Relaxed structures: Hf2CoAu

In Hf2CoAu, a fraction x of the Hf atoms was replaced by Ti. Every composition used one cell of 16 atoms with 8 of these sites, and the atoms and the lattice relaxed.

Hf2CoAu (P21/m), relaxed in r2SCAN (VASP):
{"group": "P2_1/m", "cell": {"a": 5.516, "b": 4.181, "c": 6.704, "beta": 113.94}, "sites": [["Au", "2e", 0.3166, 0.75, 0.7145], ["Co", "2e", 0.3256, 0.75, 0.2029], ["Hf", "2e", 0.1816, 0.25, 0.9264], ["Hf", "2e", 0.2434, 0.25, 0.4119]]}

Hf2CoAu (P21/m), relaxed in PBEsol (VASP):
{"group": "P2_1/m", "cell": {"a": 5.477, "b": 4.173, "c": 6.643, "beta": 114.13}, "sites": [["Au", "2e", 0.4001, 0.25, 0.7156], ["Co", "2e", 0.1291, 0.75, 0.7988], ["Hf", "2e", 0.1661, 0.75, 0.4124], ["Hf", "2e", 0.2541, 0.25, 0.0762]]}

Hf7TiCo4Au4 (Cm), relaxed in PBEsol (VASP):
{"group": "Cm", "cell": {"a": 10.922, "b": 8.259, "c": 6.657, "beta": 114.89}, "sites": [["Au", "2a", 0.2729, 0.5, 0.6659], ["Au", "2a", 0.2885, 0, 0.7444], ["Au", "4b", 0.4686, 0.2491, 0.296], ["Co", "2a", 0.2876, 0, 0.1832], ["Co", "2a", 0.2923, 0.5, 0.2253], ["Co", "4b", 0.4613, 0.2432, 0.7921], ["Hf", "2a", 0.0102, 0, 0.5952], ["Hf", "2a", 0.0245, 0, 0.0601], ["Hf", "2a", 0.0407, 0.5, 0.0923], ["Hf", "4b", 0.2168, 0.2692, 0.9225], ["Hf", "4b", 0.2474, 0.2274, 0.4096], ["Ti", "2a", 0.4953, 0, 0.5931]]}

Hf3Ti5Co4Au4 (Cm), relaxed in PBEsol (VASP):
{"group": "Cm", "cell": {"a": 10.802, "b": 8.493, "c": 6.193, "beta": 117.52}, "sites": [["Au", "2a", 0.2168, 0.5, 0.2679], ["Au", "2a", 0.2291, 0, 0.2986], ["Au", "4b", 0.0326, 0.2536, 0.7171], ["Co", "2a", 0.205, 0, 0.838], ["Co", "2a", 0.205, 0.5, 0.8112], ["Co", "4b", 0.044, 0.2529, 0.1935], ["Hf", "2a", 0.003, 0, 0.4159], ["Hf", "2a", 0.4414, 0, 0.8902], ["Hf", "2a", 0.454, 0.5, 0.9039], ["Ti", "2a", 0.0062, 0.5, 0.411], ["Ti", "4b", 0.2416, 0.2611, 0.5791], ["Ti", "4b", 0.3015, 0.2464, 0.092]]}

HfTi3Co2Au2 (Cm), relaxed in PBEsol (VASP):
{"group": "Cm", "cell": {"a": 10.771, "b": 8.486, "c": 6.097, "beta": 117.72}, "sites": [["Au", "2a", 0.2141, 0, 0.2633], ["Au", "2a", 0.2263, 0.5, 0.2976], ["Au", "4b", 0.034, 0.25, 0.7237], ["Co", "2a", 0.2053, 0.5, 0.8452], ["Co", "2a", 0.2112, 0, 0.8158], ["Co", "4b", 0.0423, 0.251, 0.1822], ["Hf", "2a", 0.0027, 0.5, 0.4151], ["Hf", "2a", 0.4372, 0.5, 0.8828], ["Ti", "2a", 0.006, 0, 0.4142], ["Ti", "2a", 0.4481, 0, 0.9038], ["Ti", "4b", 0.243, 0.2356, 0.579], ["Ti", "4b", 0.3052, 0.254, 0.0962]]}

Ti2CoAu (P21/m), relaxed in r2SCAN (VASP):
{"group": "P2_1/m", "cell": {"a": 5.376, "b": 4.223, "c": 5.938, "beta": 115.85}, "sites": [["Au", "2e", 0.4095, 0.25, 0.7212], ["Co", "2e", 0.1465, 0.75, 0.8172], ["Ti", "2e", 0.1548, 0.75, 0.4162], ["Ti", "2e", 0.2374, 0.25, 0.0994]]}

Ti2CoAu (P21/m), relaxed in PBEsol (VASP):
{"group": "P2_1/m", "cell": {"a": 5.356, "b": 4.244, "c": 5.813, "beta": 116.88}, "sites": [["Au", "2e", 0.403, 0.25, 0.719], ["Co", "2e", 0.1506, 0.75, 0.8213], ["Ti", "2e", 0.1577, 0.75, 0.416], ["Ti", "2e", 0.24, 0.25, 0.1077]]}
